Relaxed structures: SnGe8Si

In SnGe8Si, one Ge atom in 24 (site 4 of 8) was replaced by C, Al or In. All runs used one cell of 30 atoms, in which the atoms and the lattice relaxed.

SnGe8Si (R3m), relaxed in r2SCAN:
{"group": "R3m", "cell": {"a": 4.059, "c": 49.821}, "sites": [["Ge", "3a", 0, 0, 0.0011], ["Ge", "3a", 0, 0, 0.1463], ["Ge", "3a", 0, 0, 0.3506], ["Ge", "3a", 0, 0, 0.4001], ["Ge", "3a", 0, 0, 0.5532], ["Ge", "3a", 0, 0, 0.6023], ["Ge", "3a", 0, 0, 0.7967], ["Ge", "3a", 0, 0, 0.9517], ["Si", "3a", 0, 0, 0.7485], ["Sn", "3a", 0, 0, 0.1994]]}

SnGe8Si (started in R3m), relaxed in PBEsol (doubtful: it relaxed to a cell whose proportions differ from the given one's by over 8%):
{"group": "Cm", "cell": {"a": 7.025, "b": 4.056, "c": 16.768, "beta": 98.03}, "sites": [["Ge", "2a", 0.0482, 0, 0.1445], ["Ge", "2a", 0.0999, 0.5, 0.7996], ["Ge", "2a", 0.1494, 0.5, 0.9481], ["Ge", "2a", 0.2033, 0, 0.6099], ["Ge", "2a", 0.3538, 0.5, 0.5613], ["Ge", "2a", 0.3976, 0, 0.1928], ["Ge", "2a", 0.4467, 0, 0.3401], ["Ge", "2a", 0.4988, 0.5, 0.9964], ["Si", "2a", 0.2516, 0, 0.7547], ["Sn", "2a", 0.3008, 0.5, 0.4025]]}

C substituting for Ge (site 4 of 8) in SnGe8Si (R3m), 1 in 24, relaxed in r2SCAN:
30
Lattice="0 6.9418 -0.0003 6.0118 -3.4709 -0.0003 -2.0026 -1.1562 -16.3938" pbc="T T T"
Ge 4.009 -4.607 -16.29
Ge 1.989 -1.166 -16.322
Ge 0.019 2.305 -16.29
Ge 4.005 -2.276 -15.478
Ge 2.036 1.136 -15.478
Ge -0.024 4.614 -15.477
Ge 4.006 -2.265 -13.013
Ge 2.046 1.131 -13.013
Ge -0.038 4.606 -13.012
Si -0.001 0.002 -12.368
Si 2.005 3.469 -12.368
Si 4.009 0.001 -12.014
C 4.009 0.001 -10.06
Ge 0 0.002 -10.007
Ge 2.006 3.47 -10.007
Ge 2.28 -0.998 -9.339
Ge 4.011 1.995 -9.337
Ge -0.275 2.476 -9.336
Sn 2.053 -1.129 -6.691
Sn 4.013 2.25 -6.689
Sn -0.053 2.35 -6.689
Ge 4.008 -2.354 -5.634
Ge 1.97 1.177 -5.634
Ge 0.035 4.648 -5.611
Ge 4.008 -2.334 -3.195
Ge 1.987 1.167 -3.195
Ge 0.018 4.638 -3.166
Ge 3.999 -0.005 -2.398
Ge 0 0.011 -2.347
Ge 2.013 3.466 -2.347

C substituting for Ge (site 4 of 8) in SnGe8Si (R3m), 1 in 24, relaxed in PBEsol (doubtful: it relaxed to a cell whose proportions differ from the given one's by over 8%):
30
Lattice="-0.0006 6.932 -0.0004 6.003 -3.4665 -0.0004 -1.999 -1.1541 -16.3894" pbc="T T T"
Ge 4.005 -4.597 -16.276
Ge 1.984 -1.165 -16.317
Ge 0.022 2.301 -16.276
Ge 3.999 -2.269 -15.465
Ge 2.035 1.131 -15.465
Ge -0.024 4.607 -15.464
Ge 3.999 -2.257 -12.999
Ge 2.046 1.126 -12.999
Ge -0.041 4.598 -12.997
Si -0.001 0.002 -12.362
Si 2.002 3.463 -12.362
Si 4.003 0 -12.002
C 4.004 0.001 -10.057
Ge 0 0.003 -9.997
Ge 2.003 3.464 -9.997
Ge 2.286 -0.991 -9.356
Ge 4.005 1.98 -9.352
Ge -0.285 2.479 -9.352
Sn 2.056 -1.124 -6.712
Sn 4.009 2.237 -6.71
Sn -0.06 2.353 -6.709
Ge 4.002 -2.359 -5.635
Ge 1.959 1.179 -5.635
Ge 0.042 4.646 -5.605
Ge 4.002 -2.333 -3.196
Ge 1.982 1.167 -3.196
Ge 0.019 4.633 -3.16
Ge 3.992 -0.006 -2.399
Ge 0 0.013 -2.337
Ge 2.012 3.46 -2.338

Al substituting for Ge (site 4 of 8) in SnGe8Si (R3m), 1 in 24, relaxed in r2SCAN:
30
Lattice="-0.0007 7.0227 -0.0001 6.0815 -3.5119 -0.0001 -2.0264 -1.1699 -16.6642" pbc="T T T"
Ge 2.033 -1.167 -16.595
Ge -0.005 2.344 -16.604
Ge 4.054 2.335 -16.604
Ge 4.056 -2.351 -15.793
Ge 2.019 1.176 -15.793
Ge 0.007 4.686 -15.794
Ge 4.055 -2.338 -13.325
Ge 2.03 1.17 -13.325
Ge -0.003 4.68 -13.325
Si 0.001 0 -12.559
Si 4.054 0 -12.593
Si 2.027 3.512 -12.559
Al 4.055 0 -10.151
Ge 0.001 0 -10.132
Ge 2.027 3.512 -10.133
Ge 2.019 -1.175 -9.379
Ge 0.008 2.335 -9.38
Ge 4.053 2.351 -9.38
Sn 2.007 -1.182 -6.749
Sn 0.023 2.327 -6.749
Sn 4.053 2.368 -6.749
Ge 4.055 -2.32 -5.651
Ge 2.045 1.16 -5.651
Ge -0.018 4.672 -5.658
Ge 4.054 -2.336 -3.21
Ge 2.031 1.168 -3.21
Ge -0.005 4.679 -3.219
Ge 0 -0.003 -2.402
Ge 4.057 0.001 -2.388
Ge 2.024 3.513 -2.402

Al substituting for Ge (site 4 of 8) in SnGe8Si (R3m), 1 in 24, relaxed in PBEsol (doubtful: it relaxed to a cell whose proportions differ from the given one's by over 8%):
30
Lattice="-0.0009 7.0151 -0.0001 6.0748 -3.5084 -0.0001 -2.0243 -1.1687 -16.6541" pbc="T T T"
Ge 2.031 -1.166 -16.58
Ge -0.006 2.342 -16.591
Ge 4.05 2.332 -16.591
Ge 4.051 -2.35 -15.78
Ge 2.016 1.176 -15.78
Ge 0.007 4.681 -15.78
Ge 4.051 -2.337 -13.312
Ge 2.027 1.169 -13.312
Ge -0.003 4.675 -13.312
Si 0 -0.001 -12.551
Si 4.049 -0.001 -12.585
Si 2.024 3.508 -12.551
Ge 0.001 -0.001 -10.127
Al 4.05 0 -10.146
Ge 2.024 3.508 -10.127
Ge 2.017 -1.174 -9.379
Ge 0.008 2.333 -9.38
Ge 4.048 2.348 -9.38
Sn 2.003 -1.182 -6.753
Sn 0.026 2.322 -6.754
Sn 4.048 2.368 -6.754
Ge -0.021 4.665 -5.657
Ge 4.05 -2.315 -5.647
Ge 2.046 1.157 -5.647
Ge 4.05 -2.333 -3.206
Ge 2.03 1.166 -3.206
Ge -0.006 4.674 -3.217
Ge 0 -0.004 -2.399
Ge 4.053 0.001 -2.383
Ge 2.021 3.509 -2.399

In substituting for Ge (site 4 of 8) in SnGe8Si (R3m), 1 in 24, relaxed in r2SCAN:
30
Lattice="-0.0008 7.0535 -0.0001 6.1081 -3.5274 -0.0001 -2.0353 -1.1751 -16.7329" pbc="T T T"
Ge 2.046 -1.17 -16.671
Ge 4.072 2.341 -16.689
Ge -0.009 2.357 -16.688
Ge 4.074 -2.37 -15.881
Ge 2.021 1.187 -15.881
Ge 0.013 4.71 -15.882
Ge 4.074 -2.358 -13.41
Ge 2.031 1.18 -13.41
Ge 0.004 4.705 -13.411
Si 4.071 -0.001 -12.746
Si 0.001 -0.001 -12.621
Si 2.035 3.527 -12.621
Ge 0.001 -0.001 -10.183
In 4.073 0 -10.19
Ge 2.036 3.528 -10.183
Ge 1.942 -1.23 -9.36
Ge 0.095 2.295 -9.362
Ge 4.071 2.461 -9.362
Sn 2.006 -1.193 -6.735
Sn 0.033 2.33 -6.736
Sn 4.07 2.39 -6.736
Ge 4.072 -2.323 -5.66
Ge 2.061 1.161 -5.66
Ge -0.026 4.688 -5.672
Ge 4.072 -2.341 -3.215
Ge 2.045 1.17 -3.215
Ge -0.01 4.697 -3.231
Ge 0 -0.006 -2.421
Ge 4.077 0.002 -2.395
Ge 2.03 3.529 -2.421

In substituting for Ge (site 4 of 8) in SnGe8Si (R3m), 1 in 24, relaxed in PBEsol (doubtful: it relaxed to a cell whose proportions differ from the given one's by over 8%):
30
Lattice="-0.001 7.045 -0.0001 6.1006 -3.5234 -0.0001 -2.0326 -1.1735 -16.72" pbc="T T T"
Ge 2.045 -1.168 -16.652
Ge 4.067 2.337 -16.673
Ge -0.01 2.354 -16.673
Ge 4.07 -2.368 -15.865
Ge 2.018 1.186 -15.865
Ge 0.013 4.704 -15.866
Ge 4.069 -2.356 -13.395
Ge 2.028 1.179 -13.395
Ge 0.004 4.699 -13.396
Si 4.066 -0.001 -12.733
Si 0.001 -0.001 -12.611
Si 2.033 3.524 -12.611
Ge 0.002 -0.001 -10.178
In 4.068 0 -10.184
Ge 2.033 3.524 -10.178
Ge 1.943 -1.227 -9.359
Ge 0.092 2.294 -9.361
Ge 4.065 2.454 -9.361
Sn 2.002 -1.193 -6.738
Sn 0.036 2.324 -6.74
Sn 4.064 2.391 -6.74
Ge 4.068 -2.316 -5.654
Ge 2.062 1.158 -5.654
Ge -0.03 4.68 -5.67
Ge 4.067 -2.338 -3.208
Ge 2.043 1.169 -3.208
Ge -0.01 4.691 -3.228
Ge 0 -0.007 -2.418
Ge 4.073 0.003 -2.388
Ge 2.027 3.526 -2.418
